Trigonal Hf2ZrNbN3 from first principles

The starting structure is that of Hf4N3 (R3m), with 1/4 of the Hf replaced by Zr and 1/4 of the Hf replaced by Nb in one ordered arrangement.

r2SCAN: meta-GGA DFT (our DFT code), gave the structure
HSE06: hybrid DFT (our DFT code), at the r2SCAN geometry
PBEsol: plane-wave DFT (our DFT code), relaxed for itself
PET-OMat-S: machine-learned potential, relaxed for itself

Computing times, on virtual CPUs of a shared AMD EPYC server
Method | k-points | One run
r2SCAN (our DFT code) | 12×12×12 | 1.8 min on 2 CPUs
r2SCAN (VASP) | 12×12×12 | not given
PBEsol (our DFT code) | 12×12×12 | 2.5 min on 1 CPU
r2SCAN+rVV10+SOC (our DFT code) | 12×12×12 | 1.9 min on 6 CPUs
OFR2 (VASP) | 12×12×12 | not given
HSE06 (our DFT code) | 11×11×11 | 1.7 min on 16 CPUs
PET-OMat-S | n/a | under 1 s on 1 CPU
One run is the wall time to compute the 7-atom cell from scratch, at fixed geometry with those k-points, plus any analysis of its bands, orbitals and charges, which differs between methods.

HSE06 tends to make a metal's bands too wide and its moments too large, so a GGA is often nearer to measurement. The density of states is a broadened average over interpolated bands, and can be 20% or more from the value at the Fermi level itself.

Property | Method and value
Formation energy (eV/atom) | r2SCAN gives −1.421, PBEsol gives −1.427, PET-OMat-S gives −1.315
Volume per atom (Å³) | r2SCAN gives 13.14, PBEsol gives 12.87, PET-OMat-S gives 13.25
Density of states at E_F (states/eV per atom) | r2SCAN gives 0.45, HSE06 gives 0.32, PBEsol gives 0.46
Highest phonon at Γ (cm⁻¹) | PBEsol gives 581, PET-OMat-S gives 553

It has no band gap in r2SCAN. It has none in HSE06 either.

At 0 K, PBEsol finds it unstable against strain.

The crystal is trigonal (R3m). Its primitive cell in POSCAR format:
Hf2ZrNbN3
1.0
1.596 2.7643 0
-1.596 2.7643 0
0 -1.8429 10.4272
N Zr Nb Hf
3 1 1 2
Direct
0.4991 0.4991 0.4974
0.9981 0.9981 0.9944
0.0859 0.0859 0.2576
0.2061 0.2061 0.6184
0.7946 0.7946 0.3837
0.3753 0.3753 0.1259
0.6258 0.6258 0.8775